Relaxed structures: Si2N2O

Biaxial strain was applied to Si2N2O in the (010) plane. Positive strain is tensile. The atoms and the rest of the lattice relaxed, so that the only stress is the imposed one.

Si2N2O (Cmc21), -3% biaxial strain in the (010) plane, relaxed in PBE (Quantum ESPRESSO):
{"group": "Cmc2_1", "cell": {"a": 8.697, "b": 5.624, "c": 4.751}, "sites": [["N", "8b", 0.213, 0.1255, 0.1246], ["O", "4a", 0, 0.2242, 0.7007], ["Si", "8b", 0.1769, 0.1508, 0.7714]]}

Si2N2O (Cmc21), -1.5% biaxial strain in the (010) plane, relaxed in PBE (Quantum ESPRESSO):
{"group": "Cmc2_1", "cell": {"a": 8.831, "b": 5.588, "c": 4.824}, "sites": [["N", "8b", 0.2165, 0.1244, 0.1197], ["O", "4a", 0, 0.2168, 0.711], ["Si", "8b", 0.177, 0.1506, 0.7712]]}

Si2N2O (Cmc21), +1.5% biaxial strain in the (010) plane, relaxed in PBE (Quantum ESPRESSO):
{"group": "Cmc2_1", "cell": {"a": 9.1, "b": 5.508, "c": 4.971}, "sites": [["N", "8b", 0.2213, 0.123, 0.1113], ["O", "4a", 0, 0.204, 0.729], ["Si", "8b", 0.1767, 0.1504, 0.7706]]}

Si2N2O (Cmc21), +3% biaxial strain in the (010) plane, relaxed in PBE (Quantum ESPRESSO):
{"group": "Cmc2_1", "cell": {"a": 9.235, "b": 5.466, "c": 5.045}, "sites": [["N", "8b", 0.2225, 0.123, 0.1082], ["O", "4a", 0, 0.1993, 0.7358], ["Si", "8b", 0.1762, 0.1505, 0.7703]]}

Si2N2O (Cmc21), +3% biaxial strain in the (010) plane, other dimensions held, relaxed in PBE (Quantum ESPRESSO):
{"group": "Cmc2_1", "cell": {"a": 9.235, "b": 5.549, "c": 5.045}, "sites": [["N", "8b", 0.2248, 0.1224, 0.108], ["O", "4a", 0, 0.1917, 0.7371], ["Si", "8b", 0.1772, 0.1484, 0.7698]]}
